Relaxed structures: AgCl

The crystal structure of AgCl was changed from rocksalt to zinc blende, CsCl type or wurtzite. The composition was held, and the atoms and the lattice relaxed within each structure's symmetry.

AgCl (F-43m), relaxed in PBEsol (VASP):
{"group": "F-43m", "cell": {"a": 5.883}, "sites": [["Ag", "4a", 0, 0, 0], ["Cl", "4d", 0.25, 0.25, 0.75]]}

AgCl (Pm-3m), unstable to distortion according to a learned potential, relaxed in PBEsol (VASP):
{"group": "Pm-3m", "cell": {"a": 3.329}, "sites": [["Ag", "1a", 0, 0, 0], ["Cl", "1b", 0.5, 0.5, 0.5]]}
